Bi4SeS4Te (Cm)

This crystal was built from Bi4Se5Te (C2/m; itself made from Bi2Se3 by substitution) by replacing 80% of the Se by S in an ordered pattern.

GPAW relaxed the cell in PBE+D3(BJ), with GPAW's PBE PAW data sets, plane waves to 500 eV, Gaussian smearing of 0.02 eV, D3(BJ) dispersion. That geometry also served for the hybrid HSE06 (VASP).

Computing times, on virtual CPUs of a shared server
Method | k-points | One run
PBE+D3(BJ) (GPAW) | 6×3×6 | 3.4 min on 8 CPUs
revTPSS (VASP) | 6×3×6 | not given
HSE06 (VASP) | 3×2×3 | not given
One run is the wall time to compute the 10-atom cell from scratch, at fixed geometry with those k-points, plus any analysis of its bands, orbitals and charges, which differs between methods.

Spin-orbit coupling is left out of the properties listed below, though the crystal holds Bi and Te. The formation energy's elemental references include the S8 molecule.

Property | Method and value
Band gap (eV) | PBE+D3(BJ) gives 0.39, HSE06 gives 0.91
Formation energy (eV/atom) | PBE+D3(BJ) gives −0.376
Volume per atom (Å³) | PBE+D3(BJ) gives 27.35

In PBE+D3(BJ) the gap is direct; the valence edge is mainly S p and Se p; the conduction edge is mainly Bi p and S s.

At 0 K, the machine-learned potential PET-OMat-S+D3(BJ) finds no imaginary vibration in a supercell of 80 atoms. Its PBE+D3(BJ) energy of mixing from Bi4Se5Te and Bi4S5Te in the C2/m structure is +4 meV/atom.

data_Bi4SeS4Te
_symmetry_space_group_name_H-M 'Cm'
_symmetry_Int_Tables_number 8
_cell_length_a 19.026
_cell_length_b 4.097
_cell_length_c 7.072
_cell_angle_alpha 90
_cell_angle_beta 97.19
_cell_angle_gamma 90
loop_
_atom_site_label
_atom_site_fract_x
_atom_site_fract_y
_atom_site_fract_z
S1 0.3247 0 0.1155
S2 0.1853 0 0.3944
S3 0.5015 0 0.4995
Se1 0.8064 0 0.6025
S4 0.6772 0 0.8858
Te1 0.0015 0 0.0001
Bi1 0.6104 0 0.2071
Bi2 0.8997 0 0.3118
Bi3 0.1031 0 0.6874
Bi4 0.3902 0 0.7957